Crystal record: YAlBN3 (Cmcm)

This crystal was built from GaAlBN3 (Cmcm; itself made from BN by substitution) by replacing Ga by Y.

We optimised the atoms and lattice with plane-wave rev-vdW-DF2 in VASP, keeping the symmetry. We then ran r2SCAN+rVV10 (VASP) on the result.

Computing times, on virtual CPUs of a shared server
Method | k-points | One run
rev-vdW-DF2 (VASP) | 8×8×5 | 2.7 min on 2 CPUs
r2SCAN+rVV10 (VASP) | 8×8×5 | 17 min on 1 CPU
One run is the wall time to compute the 12-atom cell from scratch, at fixed geometry with those k-points, plus any analysis of its bands, orbitals and charges, which differs between methods.

A machine-learned potential finds that this structure, once disturbed, distorts and gains at least 407 meV per atom.

The crystal is orthorhombic (Cmcm). Its primitive cell in fractional coordinates:
a, b, c = 2.997, 8.997, 4.983 Å; α, β, γ = 90°, 90°, 80.41°
B 0.1935 0.6131 0.75
B 0.8065 0.3869 0.25
N 0.1105 0.779 0.75
N 0.5516 0.8968 0.25
N 0.4484 0.1032 0.75
N 0.8895 0.221 0.25
N 0.7274 0.5452 0.75
N 0.2726 0.4548 0.25
Al 0.4501 0.0997 0.25
Al 0.5499 0.9003 0.75
Y 0.1373 0.7253 0.25
Y 0.8627 0.2747 0.75

Al has 3 N at 1.80 to 1.84 Å; B has 3 N at 1.47 to 1.61 Å.

Property | rev-vdW-DF2 | r2SCAN+rVV10
Band gap (eV) | 0.64 | 0.97
Formation energy (eV/atom) | −0.970 | n/a
Volume per atom (Å³) | 11.04 | n/a
Harmonic-mean electron mass (m_e) | 0.470 | 0.479
Harmonic-mean hole mass (m_e) | 0.89 | 0.87

In rev-vdW-DF2 the gap is indirect; the valence edge is mainly N p; the conduction edge is mainly Y d and B p.